Relaxed structures: ScNbO4

In ScNbO4, one O atom in 16 (next to 1 Nb and 2 Sc) was replaced by P, S or Se. All runs used one cell of 24 atoms, in which the atoms and the lattice relaxed.

ScNbO4 (P2/c), relaxed in PBEsol:
{"group": "P2/c", "cell": {"a": 4.808, "b": 5.664, "c": 5.072, "beta": 91.11}, "sites": [["Nb", "2e", 0, 0.3167, 0.25], ["O", "4g", 0.2185, 0.394, 0.937], ["O", "4g", 0.2648, 0.1138, 0.4073], ["Sc", "2f", 0.5, 0.1821, 0.75]]}

P substituting for O (next to 1 Nb and 2 Sc) in ScNbO4 (P2/c), 1 in 16, spin-polarized, relaxed in PBEsol:
24
Lattice="-4.8249 -0.1545 -5.1858 4.884 0.1865 -5.0949 4.6551 -5.6274 0.0592" pbc="T T T"
Nb 2.276 -3.935 -9.009
Sc -0.089 -1.131 -8.865
O 3.665 -4.953 -8.175
O 3.413 -2.085 -8.066
O 1.332 -3.481 -7.39
O 1.096 -0.697 -7.154
Sc 4.778 -4.573 -6.411
Nb 2.52 -1.727 -6.413
O -1.193 -0.657 -5.646
O 3.68 -0.52 -5.592
O -1.512 -3.518 -5.465
O 3.482 -3.286 -5.446
P 1.41 -5.402 -4.758
O 1.337 -2.171 -4.767
O 5.987 -2.242 -4.709
O 5.895 -4.95 -4.63
Sc -0.102 -1 -3.879
Nb 2.396 -3.51 -3.711
O 3.665 -4.857 -3.087
O 3.419 -2.122 -2.662
O 1.231 -3.425 -2.168
O 1.046 -0.724 -2.21
Sc 4.648 -4.495 -1.391
Nb 2.189 -1.685 -1.054

P substituting for O (next to 1 Nb and 2 Sc) in ScNbO4 (P2/c), 1 in 16, spin-polarized, relaxed in r2SCAN:
24
Lattice="-4.8595 -0.2193 -5.2188 4.9233 0.1932 -5.1292 4.6494 -5.6274 0.0256" pbc="T T T"
Nb 2.262 -4.018 -9.116
Sc -0.057 -1.23 -8.871
O 3.628 -5.039 -8.246
O 3.462 -2.116 -8.111
O 1.297 -3.51 -7.528
O 1.114 -0.741 -7.188
Sc 4.776 -4.615 -6.498
Nb 2.575 -1.754 -6.461
O -1.179 -0.747 -5.674
O 3.695 -0.558 -5.626
O -1.554 -3.596 -5.522
O 3.464 -3.351 -5.511
P 1.241 -5.371 -4.798
O 1.365 -2.171 -4.794
O 6.056 -2.198 -4.772
O 5.899 -4.943 -4.698
Sc -0.09 -1.032 -3.886
Nb 2.368 -3.535 -3.743
O 3.626 -4.904 -3.154
O 3.436 -2.17 -2.675
O 1.2 -3.474 -2.229
O 1.091 -0.704 -2.222
Sc 4.642 -4.427 -1.493
Nb 2.243 -1.636 -1.053

S substituting for O (next to 1 Nb and 2 Sc) in ScNbO4 (P2/c), 1 in 16, relaxed in PBEsol:
24
Lattice="-4.8711 -0.1607 -5.1423 4.9687 0.1434 -5.0843 4.7387 -5.5668 0.0161" pbc="T T T"
Nb 2.344 -3.928 -8.968
Sc -0.065 -1.133 -8.854
O 3.684 -4.975 -8.119
O 3.509 -2.157 -8.034
O 1.35 -3.447 -7.379
O 1.183 -0.696 -7.187
Sc 4.863 -4.57 -6.396
Nb 2.566 -1.738 -6.416
O -1.003 -0.762 -5.626
O 3.738 -0.545 -5.593
O -1.537 -3.494 -5.454
O 3.544 -3.312 -5.426
S 1.282 -5.268 -4.789
O 1.415 -2.187 -4.773
O 6.16 -2.167 -4.709
O 5.988 -4.913 -4.634
Sc -0.024 -1.069 -3.825
Nb 2.475 -3.513 -3.686
O 3.674 -4.906 -3.111
O 3.481 -2.141 -2.688
O 1.252 -3.432 -2.229
O 1.14 -0.683 -2.182
Sc 4.679 -4.414 -1.439
Nb 2.336 -1.562 -1.009

S substituting for O (next to 1 Nb and 2 Sc) in ScNbO4 (P2/c), 1 in 16, relaxed in r2SCAN:
24
Lattice="-4.8924 -0.1902 -5.173 4.9852 0.1435 -5.1089 4.7409 -5.5866 0.0024" pbc="T T T"
Nb 2.327 -3.977 -9.034
Sc -0.055 -1.173 -8.877
O 3.664 -5.024 -8.174
O 3.522 -2.17 -8.072
O 1.327 -3.481 -7.458
O 1.185 -0.723 -7.214
Sc 4.856 -4.607 -6.449
Nb 2.591 -1.755 -6.448
Nb -2.538 -1.749 -6.188
O -1.01 -0.794 -5.655
O 3.744 -0.563 -5.62
O -1.559 -3.535 -5.495
O 3.539 -3.344 -5.474
S 1.257 -5.299 -4.829
O 1.421 -2.2 -4.795
O 5.996 -4.929 -4.674
O 6.182 -2.165 -4.748
Sc -0.02 -1.079 -3.84
Nb 2.459 -3.542 -3.712
O 3.674 -4.928 -3.136
O 3.48 -2.166 -2.713
O 1.237 -3.477 -2.269
O 1.152 -0.694 -2.192
Sc 4.682 -4.418 -1.464

S substituting for O (next to 1 Nb and 2 Sc) in ScNbO4 (P2/c), 1 in 16, relaxed in HSE06:
24
Lattice="-4.882 -0.2112 -5.1618 4.977 0.1544 -5.0998 4.7135 -5.5737 -0.0044" pbc="T T T"
Nb 2.305 -3.969 -9.028
Sc -0.055 -1.174 -8.854
O 3.64 -5.013 -8.176
O 3.508 -2.156 -8.055
O 1.316 -3.489 -7.459
O 1.177 -0.741 -7.188
Sc 4.83 -4.611 -6.446
Nb 2.587 -1.766 -6.435
Nb -2.523 -1.753 -6.162
O -1.005 -0.808 -5.641
O 3.727 -0.581 -5.613
O -1.573 -3.542 -5.497
O 3.504 -3.353 -5.479
S 1.246 -5.31 -4.822
O 1.415 -2.2 -4.778
O 5.979 -4.898 -4.666
O 6.174 -2.139 -4.744
Sc -0.021 -1.074 -3.819
Nb 2.442 -3.527 -3.7
O 3.662 -4.903 -3.134
O 3.451 -2.152 -2.718
O 1.216 -3.509 -2.296
O 1.148 -0.705 -2.173
Sc 4.671 -4.405 -1.468

Se substituting for O (next to 1 Nb and 2 Sc) in ScNbO4 (P2/c), 1 in 16, relaxed in PBEsol:
24
Lattice="-4.8755 -0.2962 -5.1201 5.0637 0.2274 -5.1477 4.6564 -5.5744 -0.058" pbc="T T T"
Nb 2.35 -4.015 -9.116
Sc -0.012 -1.271 -8.811
O 3.655 -5.062 -8.211
O 3.636 -2.1 -8.086
O 1.411 -3.436 -7.528
O 1.234 -0.741 -7.192
Sc 4.841 -4.631 -6.518
Nb 2.676 -1.794 -6.467
Nb -2.494 -1.824 -6.117
O -0.968 -0.84 -5.632
O -1.591 -3.621 -5.465
O 3.48 -3.424 -5.535
O 3.728 -0.669 -5.492
Se 1.093 -5.334 -4.892
O 1.407 -2.191 -4.79
O 6.231 -2.057 -4.809
O 5.971 -4.848 -4.733
Sc -0.035 -1.065 -3.779
Nb 2.354 -3.52 -3.738
O 3.632 -4.922 -3.162
O 3.574 -2.288 -2.677
O 1.17 -3.577 -2.301
O 1.281 -0.749 -2.27
Sc 4.636 -4.035 -1.709

Se substituting for O (next to 1 Nb and 2 Sc) in ScNbO4 (P2/c), 1 in 16, relaxed in r2SCAN:
24
Lattice="-4.8938 -0.3168 -5.1468 5.0867 0.2158 -5.1767 4.6731 -5.6205 -0.0774" pbc="T T T"
Nb 2.341 -4.09 -9.189
Sc -0.009 -1.306 -8.865
O 3.653 -5.129 -8.28
O 3.671 -2.096 -8.122
O 1.421 -3.494 -7.604
O 1.233 -0.79 -7.227
Sc 4.844 -4.707 -6.579
Nb 2.702 -1.827 -6.51
Nb -2.493 -1.85 -6.138
O -0.964 -0.864 -5.66
O 3.493 -3.467 -5.594
O -1.608 -3.658 -5.494
O 3.73 -0.697 -5.521
Se 1.098 -5.392 -4.948
O 5.989 -4.906 -4.781
O 1.418 -2.231 -4.804
O 6.256 -2.086 -4.846
Nb 2.355 -3.569 -3.764
Sc -0.017 -1.057 -3.799
O 3.668 -4.951 -3.177
O 3.584 -2.317 -2.704
O 1.175 -3.664 -2.343
O 1.312 -0.801 -2.286
Sc 4.645 -4.028 -1.723

Se substituting for O (next to 1 Nb and 2 Sc) in ScNbO4 (P2/c), 1 in 16, relaxed in HSE06:
24
Lattice="-4.8814 -0.3421 -5.1254 5.0918 0.2244 -5.1718 4.6523 -5.6514 -0.0944" pbc="T T T"
Nb 2.331 -4.114 -9.188
Sc -0.009 -1.313 -8.854
O 3.643 -5.155 -8.295
O 3.687 -2.066 -8.089
O 1.442 -3.525 -7.605
O 1.225 -0.831 -7.202
Sc 4.824 -4.768 -6.587
Nb 2.699 -1.865 -6.498
Nb -2.467 -1.868 -6.093
O 3.465 -3.515 -5.612
O -0.948 -0.878 -5.634
O -1.615 -3.675 -5.477
O 3.702 -0.754 -5.493
Se 1.086 -5.447 -4.968
O 5.989 -4.906 -4.791
O 1.412 -2.268 -4.778
O 6.264 -2.072 -4.839
Nb 2.347 -3.601 -3.765
Sc -0.012 -1.05 -3.768
O 3.693 -4.949 -3.165
O 3.576 -2.333 -2.712
O 1.164 -3.775 -2.392
O 1.345 -0.878 -2.284
Sc 4.632 -3.966 -1.736
